Computed properties of Mg3Ag2Ga9 (C2/m)

The starting structure is a calculated one from the Alexandria database (agm003359098).

r2SCAN: meta-GGA DFT (our DFT code), gave the structure
PBEsol: plane-wave DFT (our DFT code), relaxed for itself
MACE-MPA-0: machine-learned potential, relaxed for itself

Computing times, on virtual CPUs of a shared AMD EPYC server
Method | k-points | One run
r2SCAN (our DFT code) | 4×4×7 | 93 s on 1 CPU
r2SCAN (VASP) | 4×4×7 | not given
PBEsol (our DFT code) | 4×4×7 | 60 s on 1 CPU
r2SCAN+SOC (our DFT code) | 4×4×7 | 62 s on 4 CPUs
HSE06 (our DFT code) | 4×4×7 | 62 s on 8 CPUs
HSE12 (our DFT code) | 4×4×7 | 57 s on 8 CPUs
MACE-MPA-0 | n/a | under 1 s on 1 CPU
One run is the wall time to compute the 14-atom cell from scratch, at fixed geometry with those k-points, plus any analysis of its bands, orbitals and charges, which differs between methods.

The relaxed crystal lies within 0.1 Å of the higher symmetry Immm. In a test of crystals so near a higher symmetry, about one in twenty had stopped over 1 meV per atom short of its minimum. The density of states is a broadened average over interpolated bands, and can be 20% or more from the value at the Fermi level itself.

Monoclinic, C2/m (No. 12), with a = 12.819 Å, b = 9.667 Å, c = 4.317 Å, β = 109.3°
Mg 2a (0, 0, 0), 4i (0.2906, 0, 0.291)
Ga 2b (0, 1/2, 0), 8j (0.1462, 0.283, 0.147), 8j (0.1500, 0.129, 0.652)
Ag 4h (0, 0.335, 1/2)

At 0 K, PBEsol finds no imaginary vibration at the zone centre, though MACE-MPA-0 finds a vibration that is very soft or unstable.

Property | r2SCAN | PBEsol | MACE-MPA-0
Formation energy (eV/atom) | −0.063 | −0.107 | −0.086
Volume per atom (Å³) | 18.03 | 17.88 | 18.80
Bulk modulus (GPa) | n/a | 67 | 51
Density of states within 0.4 eV of E_F (states/eV per atom) | 0.25 | 0.28 | n/a
Highest phonon at Γ (cm⁻¹) | n/a | 224 | 198

It has no band gap in r2SCAN. It has none in HSE06 or HSE12 either. With 5×5×10 k-points in place of 4×4×7, r2SCAN gives a density of states within 0.4 eV of E_F of 0.27 states/eV per atom.